Relaxed structures: LuBi

The amount of Hf in LuBi was varied, by putting it in place of one Lu atom in cells of 32, 16 and 8 atoms. In each cell the atoms and the lattice relaxed.

LuBi (Fm-3m), relaxed in r2SCAN (VASP):
{"group": "Fm-3m", "cell": {"a": 6.226}, "sites": [["Bi", "4a", 0, 0, 0], ["Lu", "4b", 0, 0, 0.5]]}

Hf substituting for Lu in LuBi (Fm-3m), 6.25% Hf, relaxed in PBEsol (VASP):
{"group": "Im-3m", "cell": {"a": 12.229}, "sites": [["Bi", "8c", 0.25, 0.25, 0.25], ["Bi", "12d", 0, 0.25, 0.5], ["Bi", "12e", 0, 0, 0.2452], ["Hf", "2a", 0, 0, 0], ["Lu", "6b", 0, 0, 0.5], ["Lu", "24h", 0, 0.2501, 0.2501]]}

Hf substituting for Lu in LuBi (Fm-3m), 6.25% Hf, relaxed in PBE (CP2K):
{"group": "Im-3m", "cell": {"a": 12.463}, "sites": [["Bi", "8c", 0.25, 0.25, 0.25], ["Bi", "12d", 0, 0.25, 0.5], ["Bi", "12e", 0, 0, 0.2449], ["Hf", "2a", 0, 0, 0], ["Lu", "6b", 0, 0, 0.5], ["Lu", "24h", 0, 0.25, 0.25]]}

Hf substituting for Lu in LuBi (Fm-3m), 12.5% Hf, relaxed in PBEsol (VASP):
{"group": "Fm-3m", "cell": {"a": 12.191}, "sites": [["Bi", "8c", 0.25, 0.25, 0.25], ["Bi", "24e", 0, 0, 0.2459], ["Hf", "4a", 0, 0, 0], ["Lu", "4b", 0, 0, 0.5], ["Lu", "24d", 0, 0.25, 0.25]]}

Hf substituting for Lu in LuBi (Fm-3m), 12.5% Hf, relaxed in PBE (CP2K):
{"group": "Fm-3m", "cell": {"a": 12.413}, "sites": [["Bi", "8c", 0.25, 0.25, 0.25], ["Bi", "24e", 0, 0, 0.2541], ["Hf", "4b", 0, 0, 0.5], ["Lu", "4a", 0, 0, 0], ["Lu", "24d", 0, 0.25, 0.25]]}

Hf substituting for Lu in LuBi (Fm-3m), 25% Hf, relaxed in PBEsol (VASP):
{"group": "Pm-3m", "cell": {"a": 6.057}, "sites": [["Bi", "1a", 0, 0, 0], ["Bi", "3c", 0, 0.5, 0.5], ["Hf", "1b", 0.5, 0.5, 0.5], ["Lu", "3d", 0, 0, 0.5]]}

Hf substituting for Lu in LuBi (Fm-3m), 25% Hf, relaxed in PBE (GPAW):
{"group": "Pm-3m", "cell": {"a": 6.152}, "sites": [["Bi", "1a", 0, 0, 0], ["Bi", "3c", 0, 0.5, 0.5], ["Hf", "1b", 0.5, 0.5, 0.5], ["Lu", "3d", 0, 0, 0.5]]}

Hf substituting for Lu in LuBi (Fm-3m), 25% Hf, relaxed in r2SCAN (VASP):
{"group": "Pm-3m", "cell": {"a": 6.13}, "sites": [["Bi", "1a", 0, 0, 0], ["Bi", "3c", 0, 0.5, 0.5], ["Hf", "1b", 0.5, 0.5, 0.5], ["Lu", "3d", 0, 0, 0.5]]}
